Relaxed structures from a DFT study of Ti on In's site in InP (F-43m)

They can include metastable forms and reference structures, such as a clean host or a free molecule. Learned potentials proposed many of the starting structures, and made any amorphous part.

A periodic cell (In26P27Ti, charge +1), relaxed in r2SCAN+rVV10:
54
Lattice="-8.8286 0 8.8286 0 8.8286 8.8286 -8.8286 8.8286 0" pbc="T T T"
In -2.938 2.945 0.03
In -5.874 5.884 0.019
In -2.948 0.034 2.948
In -0.027 2.947 2.937
In -5.886 2.957 2.946
In -5.888 8.828 2.938
In -8.813 5.881 2.955
In -2.95 5.896 2.951
P -4.411 4.413 4.416
P -7.359 7.363 4.419
P -10.295 10.297 4.424
In -5.879 0.034 5.879
In -8.805 2.943 5.894
In -2.941 2.956 5.884
In -11.767 5.896 5.891
In -5.879 5.894 5.876
In -0.019 5.885 5.874
In -8.827 8.831 5.896
In -2.939 8.827 5.893
In -5.894 11.774 5.892
P -7.359 4.429 7.357
P -10.297 7.358 7.358
P -4.422 7.363 7.359
P -13.229 10.296 7.36
P -7.356 10.298 7.359
P -10.292 13.238 7.363
In -5.89 2.947 8.794
In -8.83 5.901 8.829
In -2.955 5.884 8.806
In -11.759 8.831 8.829
In -5.897 8.832 8.829
In -8.827 11.764 8.828
Ti -8.82 17.597 8.838
P -16.28 10.228 10.198
P -10.255 16.242 10.249
P -10.299 4.429 10.301
P -13.235 7.364 10.299
P -7.359 7.359 10.299
P -10.297 10.299 10.299
P -4.425 10.297 10.3
P -13.251 13.235 10.301
P -7.362 13.237 10.296
In -5.891 5.897 11.763
In -8.83 8.832 11.761
In -11.766 11.774 11.762
P -10.298 7.365 13.24
P -13.242 10.315 13.245
P -7.361 10.297 13.235
P -16.182 13.236 13.235
P -13.242 16.183 13.243
P -10.305 13.232 13.253
P -13.233 13.233 16.184
P -16.231 16.243 16.234
P -10.194 10.213 16.299

A periodic cell (In26P27Ti, charge -1, atomic moments summing to 1.5 μB), relaxed in r2SCAN+rVV10:
54
Lattice="-8.8286 0 8.8286 0 8.8286 8.8286 -8.8286 8.8286 0" pbc="T T T"
In -5.884 2.945 2.945
P -4.412 4.419 4.416
P -7.356 7.357 4.407
P -10.301 10.303 4.408
In -2.942 2.947 5.885
In -5.889 5.897 5.886
In -8.829 8.835 5.875
P -7.354 4.414 7.354
P -10.297 7.358 7.358
P -4.408 7.356 7.356
P -13.246 10.303 7.356
P -7.356 10.297 7.359
P -10.302 13.244 7.355
In -8.829 5.882 8.829
In -11.78 8.834 8.827
In -5.876 8.833 8.83
In -14.735 11.757 8.848
In -8.829 11.783 8.829
Ti -8.825 17.621 8.831
In -11.754 14.732 8.851
P -16.241 10.253 10.244
P -10.302 4.413 10.305
P -13.248 7.357 10.301
P -7.358 7.359 10.3
P -10.298 10.298 10.301
P -4.407 10.302 10.305
P -13.246 13.241 10.295
P -7.353 13.242 10.305
P -10.251 16.225 10.253
In -11.748 17.635 11.749
In -11.769 5.898 11.769
In -8.828 8.834 11.783
In -14.732 8.859 11.752
In -17.635 11.758 11.751
In -11.774 11.781 11.771
In -14.71 14.719 11.775
In -8.852 14.728 11.756
P -13.243 10.304 13.243
P -16.187 13.242 13.241
P -10.298 13.239 13.247
P -13.242 16.197 13.244
P -10.301 7.356 13.251
P -7.353 10.302 13.251
In -11.755 8.858 14.733
In -14.713 11.78 14.713
In -8.85 11.757 14.734
In -17.634 14.731 14.732
In -11.776 14.718 14.71
In -14.735 17.636 14.738
P -10.245 10.252 16.242
P -13.238 13.239 16.19
P -16.231 16.224 16.235
In -11.751 11.756 17.638
In -14.73 14.729 17.635

A periodic cell (In26P27Ti, charge -3, atomic moments summing to 1.4 μB), relaxed in r2SCAN+rVV10:
54
Lattice="-8.8286 0 8.8286 0 8.8286 8.8286 -8.8286 8.8286 0" pbc="T T T"
P -10.309 10.276 4.335
P -4.41 4.396 4.419
P -7.359 7.347 4.388
In -8.838 8.852 5.841
In -5.879 5.904 5.883
In -11.805 11.671 5.856
In -8.811 14.708 5.966
P -10.314 7.38 7.342
P -13.327 10.273 7.345
P -7.34 10.281 7.35
P -10.335 13.154 7.326
P -7.357 4.435 7.353
P -4.381 7.342 7.368
Ti -8.847 0.178 8.812
In -8.833 5.919 8.823
In -5.837 8.847 8.845
In -11.816 8.853 8.816
In -8.822 11.765 8.833
In -5.958 14.711 8.817
In -14.705 11.794 8.862
In -11.69 14.711 8.85
P -9.985 16.192 10
P -10.301 4.434 10.301
P -13.269 7.348 10.296
P -7.348 7.375 10.31
P -16.214 10.309 10.275
P -10.308 10.283 10.314
P -4.323 10.264 10.319
P -7.31 13.151 10.345
P -13.235 13.287 10.317
In -11.578 17.408 11.602
In -14.741 8.864 11.745
In -8.836 14.71 11.699
In -11.776 5.904 11.775
In -8.814 8.848 11.818
In -5.843 11.663 11.811
In -17.622 11.796 11.785
In -11.78 11.787 11.779
In -14.656 14.785 11.831
P -13.238 10.293 13.245
P -10.328 13.298 13.226
P -13.253 16.358 13.236
P -10.29 7.34 13.273
P -7.341 10.268 13.328
P -16.164 13.289 13.255
In -11.838 14.793 14.646
In -11.743 8.853 14.74
In -14.703 11.786 14.706
In -8.861 11.808 14.681
In -14.897 17.408 14.903
P -10.296 10.344 16.186
P -13.256 13.296 16.16
P -16.493 16.189 16.503
In -11.8 11.805 17.626

A periodic cell (In26P27Ti, charge -2, atomic moments summing to 2 μB), relaxed in r2SCAN+rVV10:
54
Lattice="-8.8286 0 8.8286 0 8.8286 8.8286 -8.8286 8.8286 0" pbc="T T T"
P -4.413 4.414 4.415
P -7.358 7.35 4.404
P -10.304 10.299 4.402
In -5.889 5.897 5.889
In -8.828 8.833 5.87
In -11.771 11.768 5.888
P -7.352 4.403 7.353
P -4.4 7.345 7.364
P -10.302 7.355 7.356
P -13.257 10.299 7.353
P -7.354 10.298 7.356
P -10.304 13.246 7.353
Ti -8.841 0.064 8.818
In -8.831 5.875 8.826
In -11.787 8.834 8.829
In -5.87 8.833 8.826
In -8.827 11.789 8.829
In -14.731 11.751 8.867
In -11.724 14.747 8.875
P -10.183 16.264 10.2
P -10.304 4.402 10.306
P -13.255 7.351 10.298
P -7.355 7.353 10.3
P -16.23 10.24 10.257
P -10.3 10.298 10.302
P -4.399 10.294 10.308
P -13.24 13.243 10.297
P -7.35 13.244 10.308
In -8.865 14.74 11.738
In -11.719 17.601 11.726
In -11.77 5.898 11.767
In -8.83 8.832 11.785
In -14.734 8.853 11.754
In -17.62 11.751 11.756
In -11.782 11.775 11.786
In -5.886 11.764 11.771
In -14.702 14.709 11.781
P -13.238 10.286 13.247
P -16.184 13.242 13.244
P -10.303 13.243 13.243
P -13.243 16.207 13.244
P -10.293 7.345 13.256
P -7.349 10.293 13.257
In -11.752 8.844 14.731
In -14.698 11.774 14.703
In -8.859 11.758 14.72
In -11.783 14.707 14.704
In -17.61 14.744 14.757
In -14.762 17.6 14.766
P -10.272 10.264 16.212
P -13.244 13.245 16.186
P -16.291 16.264 16.301
In -11.764 11.758 17.625
In -14.753 14.743 17.62

A periodic cell (In26P27Ti, atomic moments summing to 0.8 μB), relaxed in r2SCAN+rVV10:
54
Lattice="-8.8286 0 8.8286 0 8.8286 8.8286 -8.8286 8.8286 0" pbc="T T T"
In -2.94 0.011 2.939
In -5.889 2.954 2.946
In -8.833 5.901 2.934
P -4.413 4.417 4.416
P -7.359 7.361 4.413
P -10.296 10.301 4.417
In -5.89 0.01 5.89
In -8.828 2.932 5.904
In -2.94 2.954 5.883
In -11.769 5.89 5.886
In -5.887 5.895 5.88
In -8.827 8.835 5.888
P -7.358 4.421 7.354
P -10.298 7.359 7.357
P -4.42 7.36 7.355
P -13.239 10.304 7.356
P -7.355 10.301 7.359
P -10.297 13.243 7.359
In -11.748 2.929 8.831
In -5.907 2.934 8.824
In -14.702 5.885 8.828
In -8.829 5.893 8.828
In -2.953 5.888 8.827
In -11.771 8.835 8.826
In -5.885 8.835 8.83
In -8.829 11.775 8.829
Ti -8.817 17.6 8.837
P -16.248 10.235 10.231
P -10.283 16.231 10.247
P -10.299 4.422 10.303
P -13.237 7.361 10.303
P -7.358 7.359 10.299
P -10.301 10.301 10.299
P -4.418 10.305 10.303
P -13.256 13.233 10.297
P -7.358 13.244 10.299
In -8.833 2.937 11.756
In -11.772 5.896 11.776
In -5.889 5.892 11.769
In -14.72 8.843 11.763
In -8.831 8.835 11.769
In -11.772 11.78 11.767
P -10.298 7.362 13.245
P -13.239 10.31 13.244
P -7.36 10.301 13.242
P -16.188 13.239 13.242
P -10.296 13.237 13.246
P -13.242 16.188 13.243
In -8.828 5.901 14.722
In -11.762 8.843 14.727
In -14.714 11.779 14.717
P -13.226 13.23 16.189
P -16.203 16.226 16.238
P -10.228 10.224 16.267

A periodic cell (In63P64Ti, charge +1), relaxed in r2SCAN+rVV10:
128
Lattice="-11.7714 0 11.7714 0 11.7714 11.7714 -11.7714 11.7714 0" pbc="T T T"
In -2.939 2.94 0.023
In -5.888 5.888 0.012
In -8.829 8.831 0.019
Ti -11.771 11.768 0.002
In -2.94 0.017 2.94
In -5.888 2.948 2.949
In -0.021 2.941 2.939
In -8.826 5.888 2.947
In -2.948 5.892 2.948
In -11.753 8.829 2.943
In -5.885 8.828 2.946
In -8.831 11.752 2.941
P -4.415 4.418 4.415
P -7.358 7.361 4.414
P -10.307 10.307 4.421
P -13.24 13.239 4.419
In -5.886 0.008 5.886
In -8.824 2.948 5.885
In -2.948 2.948 5.887
In -11.762 5.888 5.884
In -5.886 5.891 5.886
In -0.01 5.887 5.887
In -14.715 8.83 5.889
In -8.827 8.828 5.887
In -2.946 8.828 5.885
In -11.773 11.774 5.902
In -5.887 11.761 5.885
In -8.832 14.715 5.886
P -7.357 4.417 7.357
P -10.302 7.362 7.36
P -4.414 7.361 7.357
P -13.247 10.299 7.359
P -7.361 10.302 7.361
P -16.184 13.243 7.359
P -10.298 13.248 7.36
P -13.245 16.184 7.36
In -8.832 0.018 8.831
In -11.751 2.94 8.833
In -5.884 2.948 8.823
In -14.712 5.885 8.832
In -8.825 5.891 8.824
In -2.946 5.888 8.825
In -17.655 8.83 8.829
In -11.772 8.834 8.832
In -5.888 8.827 8.826
In -0.018 8.831 8.829
In -14.712 11.775 8.831
In -8.833 11.774 8.832
In -2.941 11.753 8.832
In -11.773 14.714 8.831
In -5.885 14.714 8.833
In -8.828 17.654 8.828
P -10.305 4.423 10.304
P -13.246 7.361 10.297
P -7.361 7.362 10.302
P -16.183 10.299 10.296
P -10.301 10.302 10.301
P -4.422 10.307 10.307
P -19.123 13.239 10.302
P -13.242 13.244 10.3
P -7.361 13.248 10.298
P -16.183 16.184 10.298
P -10.297 16.184 10.297
P -13.237 19.124 10.306
In -8.833 2.94 11.749
In -11.773 5.903 11.772
In -5.885 5.887 11.761
In -14.712 8.834 11.772
In -8.832 8.834 11.771
In -2.943 8.831 11.752
In -17.641 11.774 11.77
In -11.772 11.774 11.771
In -5.902 11.774 11.773
In -14.712 14.714 11.769
In -8.832 14.714 11.774
In -11.772 17.642 11.771
P -13.239 4.423 13.239
P -16.183 7.362 13.242
P -10.298 7.361 13.246
P -19.121 10.307 13.236
P -13.242 10.303 13.242
P -7.36 10.299 13.246
P -22.156 13.159 13.159
P -16.183 13.248 13.245
P -10.301 13.243 13.243
P -4.42 13.239 13.241
P -19.138 16.178 13.237
P -13.246 16.184 13.246
P -7.361 16.184 13.246
P -16.178 19.137 13.243
P -10.306 19.123 13.237
P -13.161 22.15 13.162
In -8.831 5.886 14.711
In -11.773 8.834 14.712
In -5.889 8.83 14.714
In -14.711 11.774 14.711
In -8.832 11.775 14.712
In -17.658 14.715 14.711
In -11.771 14.714 14.712
In -14.716 17.654 14.714
P -13.242 7.362 16.184
P -16.182 10.302 16.182
P -10.297 10.299 16.184
P -19.137 13.242 16.177
P -13.245 13.247 16.183
P -7.36 13.243 16.185
P -22.077 16.179 16.177
P -16.188 16.183 16.189
P -10.299 16.183 16.183
P -19.129 19.126 16.185
P -13.245 19.137 16.177
P -16.178 22.072 16.177
In -11.771 11.774 17.642
In -8.829 8.83 17.654
In -14.712 14.714 17.658
In -17.658 17.657 17.657
P -13.237 10.307 19.123
P -16.179 13.24 19.137
P -10.304 13.239 19.124
P -19.126 16.183 19.127
P -13.237 16.178 19.138
P -22.07 19.137 19.137
P -16.185 19.125 19.13
P -19.137 22.073 19.137
P -16.177 16.178 22.079
P -19.137 19.137 22.072
P -13.157 13.156 22.159
P -22.154 22.151 22.154

A periodic cell (In63P64Ti, charge -1, atomic moments summing to 1.5 μB), relaxed in r2SCAN+rVV10:
128
Lattice="-11.7714 0 11.7714 0 11.7714 11.7714 -11.7714 11.7714 0" pbc="T T T"
P -4.413 4.415 4.414
P -7.357 7.358 4.414
P -10.299 10.298 4.407
P -13.244 13.244 4.406
In -5.886 5.887 5.885
In -8.834 8.834 5.88
In -11.772 11.772 5.872
In -14.71 14.709 5.879
P -7.358 4.415 7.358
P -10.3 7.356 7.355
P -4.414 7.358 7.357
P -13.242 10.301 7.354
P -7.356 10.3 7.355
P -16.188 13.242 7.355
P -10.301 13.241 7.354
P -13.243 16.185 7.354
In -5.892 2.938 8.832
In -8.834 5.882 8.834
In -11.773 8.827 8.826
In -5.881 8.834 8.833
In -14.717 11.77 8.826
In -8.826 11.773 8.826
In -11.77 14.716 8.825
In -14.711 17.66 8.831
P -10.3 4.407 10.299
P -13.242 7.355 10.301
P -7.356 7.356 10.299
P -16.188 10.301 10.301
P -10.299 10.3 10.299
P -4.407 10.298 10.299
P -19.136 13.244 10.298
P -13.243 13.243 10.299
P -7.354 13.241 10.301
P -16.188 16.186 10.299
P -10.3 16.186 10.301
P -13.245 19.131 10.298
In -11.772 5.874 11.772
In -14.717 8.827 11.77
In -8.826 8.827 11.773
In -17.67 11.772 11.771
In -11.771 11.771 11.771
In -5.872 11.771 11.772
In -20.623 14.692 11.796
In -14.717 14.716 11.772
In -8.826 14.715 11.77
In -17.658 17.657 11.776
In -11.772 17.666 11.771
In -14.694 20.618 11.795
Ti -11.77 23.533 11.772
P -13.244 4.406 13.244
P -16.188 7.356 13.243
P -10.301 7.355 13.242
P -19.136 10.298 13.244
P -13.244 10.3 13.244
P -7.354 10.301 13.242
P -22.116 13.199 13.197
P -16.189 13.241 13.242
P -10.299 13.242 13.244
P -4.406 13.244 13.245
P -19.13 16.183 13.239
P -13.242 16.186 13.243
P -7.354 16.185 13.243
P -16.183 19.129 13.241
P -10.298 19.13 13.245
P -13.201 22.108 13.201
In -14.709 5.882 14.709
In -17.663 8.834 14.709
In -11.77 8.827 14.717
In -20.623 11.797 14.69
In -14.717 11.773 14.717
In -8.826 11.77 14.717
In -23.517 14.692 14.691
In -17.662 14.714 14.715
In -11.773 14.715 14.717
In -5.88 14.709 14.711
In -20.6 17.653 14.714
In -14.716 17.658 14.716
In -8.832 17.659 14.712
In -17.654 20.598 14.715
In -11.795 20.617 14.694
In -14.692 23.516 14.692
P -13.243 7.356 16.188
P -16.188 10.3 16.188
P -10.301 10.301 16.189
P -19.132 13.237 16.182
P -13.242 13.241 16.189
P -7.355 13.242 16.188
P -22.074 16.183 16.184
P -16.186 16.182 16.186
P -10.3 16.185 16.189
P -19.129 19.126 16.185
P -13.241 19.128 16.183
P -16.183 22.071 16.184
In -14.71 8.834 17.662
In -17.658 11.778 17.657
In -11.772 11.771 17.672
In -20.599 14.714 17.652
In -14.715 14.714 17.662
In -8.832 14.709 17.664
In -23.538 17.657 17.657
In -17.657 17.655 17.657
In -11.777 17.656 17.658
In -20.599 20.598 17.66
In -14.715 20.598 17.654
In -17.657 23.535 17.657
P -13.245 10.298 19.137
P -16.183 13.237 19.132
P -10.299 13.244 19.137
P -19.128 16.182 19.129
P -13.24 16.182 19.131
P -22.073 19.129 19.131
P -16.185 19.126 19.129
P -19.131 22.071 19.131
In -14.691 11.797 20.624
In -17.652 14.714 20.6
In -11.798 14.691 20.623
In -20.599 17.658 20.599
In -14.714 17.652 20.6
In -23.519 20.618 20.621
In -17.66 20.598 20.6
In -20.622 23.516 20.622
P -13.197 13.198 22.117
P -16.184 16.183 22.075
P -19.131 19.129 22.073
P -22.113 22.109 22.114
In -14.692 14.691 23.517
In -17.657 17.657 23.538
In -20.621 20.617 23.519

A periodic cell (In63P64Ti, atomic moments summing to 0.8 μB), relaxed in r2SCAN+rVV10:
128
Lattice="-11.7714 0 11.7714 0 11.7714 11.7714 -11.7714 11.7714 0" pbc="T T T"
In -2.921 2.918 0.001
In -5.883 5.884 0.003
In -8.84 8.844 0.001
In -5.883 2.944 2.941
In -8.828 5.891 2.939
In -2.939 5.881 2.94
In -11.777 8.839 2.936
In -5.886 8.826 2.939
In -14.708 11.766 2.94
In -8.836 11.774 2.937
In -11.765 14.696 2.931
P -4.414 4.415 4.415
P -7.357 7.358 4.414
P -10.298 10.296 4.418
P -13.246 13.244 4.417
In -5.885 0.002 5.886
In -8.828 2.945 5.884
In -2.944 2.945 5.887
In -11.771 5.883 5.887
In -5.886 5.887 5.886
In -14.714 8.826 5.888
In -8.829 8.826 5.888
In -2.943 8.826 5.884
In -11.772 11.771 5.884
In -5.885 11.767 5.887
In -8.828 14.714 5.887
In -11.771 17.654 5.885
P -7.358 4.415 7.357
P -10.302 7.353 7.36
P -4.415 7.358 7.358
P -13.243 10.3 7.356
P -7.357 10.298 7.361
P -16.187 13.244 7.359
P -10.301 13.242 7.356
P -13.245 16.188 7.361
In -5.889 2.944 8.831
In -14.71 5.878 8.831
In -8.832 5.881 8.832
In -2.943 5.891 8.833
In -17.655 8.828 8.827
In -11.772 8.829 8.828
In -5.886 8.826 8.833
In -14.714 11.773 8.827
In -8.83 11.772 8.828
In -11.772 14.715 8.828
In -5.882 14.712 8.83
In -8.829 17.659 8.829
P -10.306 4.407 10.302
P -13.242 7.356 10.299
P -7.362 7.355 10.302
P -16.184 10.299 10.298
P -10.301 10.3 10.3
P -4.416 10.302 10.302
P -19.13 13.238 10.3
P -13.242 13.243 10.3
P -7.358 13.242 10.299
P -16.185 16.184 10.301
P -10.3 16.185 10.299
P -13.238 19.132 10.302
In -11.772 5.886 11.772
In -5.888 5.883 11.77
In -14.712 8.829 11.77
In -8.831 8.829 11.773
In -2.93 8.844 11.771
In -17.654 11.771 11.77
In -11.771 11.772 11.771
In -5.888 11.771 11.773
In -20.622 14.69 11.771
In -14.714 14.714 11.772
In -8.829 14.714 11.771
In -11.771 17.656 11.772
Ti -11.769 23.524 11.774
P -13.237 4.408 13.241
P -16.181 7.355 13.242
P -10.301 7.356 13.245
P -19.126 10.303 13.242
P -13.242 10.3 13.243
P -7.359 10.299 13.246
P -22.13 13.171 13.197
P -16.185 13.243 13.244
P -10.301 13.243 13.244
P -4.413 13.238 13.243
P -19.14 16.173 13.237
P -13.243 16.185 13.245
P -7.358 16.184 13.243
P -16.18 19.136 13.241
P -10.305 19.132 13.241
P -13.193 22.128 13.203
In -8.833 5.879 14.713
In -11.771 8.829 14.716
In -5.887 8.828 14.716
In -14.713 11.772 14.715
In -8.83 11.773 14.716
In -17.66 14.713 14.714
In -11.771 14.714 14.715
In -14.714 17.659 14.714
P -13.241 7.353 16.184
P -16.186 10.298 16.183
P -10.3 10.3 16.188
P -19.131 13.239 16.185
P -13.241 13.242 16.187
P -7.356 13.243 16.184
P -22.074 16.176 16.182
P -16.186 16.184 16.184
P -10.298 16.188 16.182
P -19.13 19.122 16.184
P -13.241 19.131 16.184
P -16.184 22.069 16.186
In -8.829 8.827 17.656
In -11.771 11.771 17.66
In -14.714 14.713 17.657
In -17.657 17.655 17.658
P -13.245 10.296 19.127
P -16.182 13.238 19.131
P -10.297 13.244 19.127
P -19.126 16.184 19.132
P -13.239 16.176 19.133
P -22.072 19.13 19.131
P -16.183 19.122 19.131
P -19.13 22.069 19.129
In -14.704 11.774 20.609
In -11.778 14.695 20.613
In -23.536 20.611 20.607
In -20.606 23.537 20.604
P -13.181 13.169 22.121
P -16.174 16.173 22.079
P -19.134 19.136 22.075
P -22.121 22.128 22.113

A periodic cell (In26P27Ti, charge +1), relaxed in HSE06:
54
Lattice="-8.8286 0 8.8286 0 8.8286 8.8286 -8.8286 8.8286 0" pbc="T T T"
In -2.938 2.945 0.03
In -5.874 5.884 0.019
In -2.948 0.034 2.948
In -0.027 2.947 2.937
In -5.886 2.957 2.946
In -5.888 8.828 2.938
In -8.813 5.881 2.955
In -2.95 5.896 2.951
P -4.411 4.413 4.416
P -7.359 7.363 4.419
P -10.295 10.297 4.424
In -5.879 0.034 5.879
In -8.805 2.943 5.894
In -2.941 2.956 5.884
In -11.767 5.896 5.891
In -5.879 5.894 5.876
In -0.019 5.885 5.874
In -8.827 8.831 5.896
In -2.939 8.827 5.893
In -5.894 11.774 5.892
P -7.359 4.429 7.357
P -10.297 7.358 7.358
P -4.422 7.363 7.359
P -13.229 10.296 7.36
P -7.356 10.298 7.359
P -10.292 13.238 7.363
In -5.89 2.947 8.794
In -8.83 5.901 8.829
In -2.955 5.884 8.806
In -11.759 8.831 8.829
In -5.897 8.832 8.829
In -8.827 11.764 8.828
Ti -8.82 17.597 8.838
P -16.28 10.228 10.198
P -10.255 16.242 10.249
P -10.299 4.429 10.301
P -13.235 7.364 10.299
P -7.359 7.359 10.299
P -10.297 10.299 10.299
P -4.425 10.297 10.3
P -13.251 13.235 10.301
P -7.362 13.237 10.296
In -5.891 5.897 11.763
In -8.83 8.832 11.761
In -11.766 11.774 11.762
P -10.298 7.365 13.24
P -13.242 10.315 13.245
P -7.361 10.297 13.235
P -16.182 13.236 13.235
P -13.242 16.183 13.243
P -10.305 13.232 13.253
P -13.233 13.233 16.184
P -16.231 16.243 16.234
P -10.194 10.213 16.299

A periodic cell (In26P27Ti, charge -1, net moment 2 μB), relaxed in HSE06:
54
Lattice="-8.8286 0 8.8286 0 8.8286 8.8286 -8.8286 8.8286 0" pbc="T T T"
P -4.414 4.417 4.415
P -7.355 7.357 4.405
P -10.302 10.303 4.408
In -2.941 2.946 5.887
In -5.888 5.898 5.887
In -8.829 8.833 5.875
P -7.353 4.412 7.353
P -10.301 7.356 7.356
P -4.406 7.357 7.356
P -13.248 10.303 7.354
P -7.355 10.3 7.356
P -10.299 13.248 7.357
In -8.828 5.882 8.828
In -11.782 8.834 8.828
In -5.876 8.834 8.83
In -14.736 11.756 8.85
In -8.828 11.783 8.829
Ti -8.824 17.624 8.833
In -11.757 14.731 8.854
P -10.303 4.413 10.304
P -13.251 7.357 10.302
P -7.355 7.356 10.303
P -16.225 10.269 10.26
P -10.301 10.3 10.303
P -4.406 10.302 10.304
P -13.247 13.239 10.293
P -7.354 13.249 10.303
P -10.27 16.211 10.27
In -17.634 11.757 11.749
In -11.769 5.898 11.77
In -8.827 8.834 11.783
In -14.732 8.865 11.752
In -11.777 11.782 11.775
In -5.888 11.773 11.77
In -14.708 14.714 11.777
In -8.856 14.729 11.759
In -11.75 17.635 11.751
P -13.242 10.3 13.244
P -16.192 13.238 13.239
P -10.294 13.237 13.249
P -13.241 16.197 13.244
P -10.301 7.357 13.253
P -7.353 10.302 13.253
In -11.753 8.864 14.733
In -14.71 11.782 14.71
In -8.852 11.755 14.737
In -17.631 14.731 14.728
In -11.777 14.714 14.709
In -14.733 17.634 14.735
P -10.258 10.265 16.228
P -13.236 13.237 16.193
P -16.214 16.211 16.217
In -11.748 11.754 17.635
In -14.727 14.73 17.63

A periodic cell (In26P27Ti, net moment 1 μB), relaxed in HSE06:
54
Lattice="-8.8286 0 8.8286 0 8.8286 8.8286 -8.8286 8.8286 0" pbc="T T T"
In -2.944 0.008 2.94
In -5.89 2.953 2.944
P -4.413 4.415 4.414
P -7.36 7.363 4.409
P -10.298 10.302 4.413
In -5.887 0.008 5.889
In -8.833 2.931 5.906
In -2.939 2.953 5.885
In -11.765 5.892 5.888
In -5.887 5.895 5.878
In -8.829 8.836 5.885
In -5.887 11.776 5.89
P -7.358 4.42 7.351
P -10.295 7.36 7.36
P -4.419 7.362 7.353
P -13.24 10.304 7.356
P -7.358 10.298 7.361
P -10.296 13.249 7.36
In -11.749 2.933 8.831
In -5.905 2.937 8.824
In -14.696 5.882 8.827
In -8.829 5.889 8.829
In -2.96 5.886 8.827
In -11.77 8.835 8.826
In -5.885 8.835 8.832
In -8.828 11.777 8.828
Ti -8.82 17.598 8.835
P -16.235 10.243 10.234
P -10.298 4.419 10.307
P -13.237 7.362 10.303
P -7.36 7.36 10.298
P -10.296 10.299 10.298
P -4.415 10.306 10.303
P -13.257 13.232 10.302
P -7.359 13.249 10.299
P -10.297 16.223 10.253
In -8.827 2.933 11.755
In -11.77 5.896 11.777
In -5.891 5.893 11.769
In -14.719 8.847 11.763
In -8.828 8.835 11.772
In -11.769 11.777 11.767
In -8.838 14.729 11.763
P -10.295 7.362 13.249
P -13.24 10.311 13.245
P -7.358 10.303 13.246
P -16.184 13.237 13.239
P -10.298 13.236 13.248
P -13.242 16.183 13.245
In -8.821 5.899 14.721
In -11.762 8.846 14.725
P -13.225 13.23 16.184
P -16.19 16.218 16.231
P -10.243 10.234 16.26

A periodic cell (In26P27Ti, charge -3, net moment 2 μB), relaxed in HSE06:
54
Lattice="-8.8286 0 8.8286 0 8.8286 8.8286 -8.8286 8.8286 0" pbc="T T T"
P -10.313 10.277 4.341
P -4.411 4.394 4.417
P -7.359 7.346 4.386
In -8.838 8.851 5.841
In -5.878 5.905 5.882
In -11.798 11.679 5.863
In -8.807 14.711 5.965
P -10.316 7.38 7.341
P -13.324 10.272 7.34
P -7.342 10.284 7.349
P -10.33 13.165 7.329
P -7.356 4.432 7.354
P -4.381 7.342 7.369
Ti -8.847 0.167 8.812
In -8.834 5.919 8.823
In -5.838 8.849 8.844
In -11.818 8.852 8.816
In -8.822 11.768 8.834
In -5.958 14.712 8.811
In -14.703 11.791 8.861
In -11.69 14.713 8.854
P -9.998 16.179 10.012
P -10.302 4.432 10.302
P -13.272 7.347 10.296
P -7.345 7.374 10.311
P -16.21 10.321 10.278
P -10.309 10.284 10.313
P -4.327 10.263 10.324
P -7.313 13.163 10.341
P -13.238 13.287 10.314
In -11.581 17.411 11.609
In -14.747 8.867 11.739
In -8.841 14.711 11.699
In -11.776 5.906 11.776
In -8.815 8.848 11.816
In -5.851 11.67 11.804
In -17.624 11.792 11.785
In -11.781 11.791 11.781
In -14.659 14.779 11.83
P -13.238 10.292 13.246
P -10.322 13.295 13.232
P -13.251 16.348 13.236
P -10.289 7.342 13.274
P -7.338 10.268 13.324
P -16.17 13.286 13.252
In -11.835 14.787 14.648
In -11.738 8.857 14.745
In -14.701 11.791 14.706
In -8.859 11.802 14.684
In -14.891 17.409 14.895
P -10.298 10.352 16.183
P -13.249 13.293 16.166
P -16.48 16.178 16.487
In -11.797 11.799 17.628

A periodic cell (In26P27Ti, charge -2, net moment 3 μB), relaxed in HSE06:
54
Lattice="-8.8286 0 8.8286 0 8.8286 8.8286 -8.8286 8.8286 0" pbc="T T T"
P -4.414 4.412 4.416
P -7.357 7.351 4.405
P -10.304 10.301 4.401
In -5.89 5.897 5.891
In -8.828 8.834 5.87
In -11.768 11.769 5.891
P -7.353 4.4 7.355
P -4.399 7.348 7.363
P -10.304 7.355 7.354
P -13.258 10.3 7.353
P -7.353 10.3 7.355
P -10.301 13.249 7.355
Ti -8.841 0.048 8.817
In -8.831 5.876 8.825
In -11.788 8.834 8.829
In -5.871 8.833 8.827
In -8.826 11.787 8.83
In -14.733 11.751 8.871
In -11.726 14.747 8.874
P -10.207 16.253 10.22
P -10.301 4.401 10.305
P -13.255 7.352 10.3
P -7.354 7.352 10.302
P -16.225 10.249 10.262
P -10.303 10.3 10.303
P -4.397 10.296 10.306
P -13.239 13.243 10.294
P -7.351 13.248 10.307
In -14.739 8.855 11.75
In -8.864 14.745 11.736
In -11.727 17.604 11.732
In -11.768 5.896 11.765
In -8.83 8.833 11.785
In -17.616 11.751 11.754
In -11.782 11.776 11.79
In -5.888 11.765 11.767
In -14.702 14.704 11.782
P -13.238 10.281 13.247
P -16.189 13.243 13.245
P -10.296 13.245 13.241
P -13.242 16.202 13.244
P -10.294 7.346 13.254
P -7.351 10.297 13.258
In -11.746 8.846 14.736
In -14.696 11.776 14.702
In -8.865 11.757 14.724
In -11.782 14.701 14.704
In -17.612 14.747 14.755
In -14.757 17.604 14.758
P -10.277 10.271 16.208
P -13.245 13.246 16.192
P -16.27 16.253 16.277
In -11.76 11.759 17.62
In -14.754 14.746 17.621
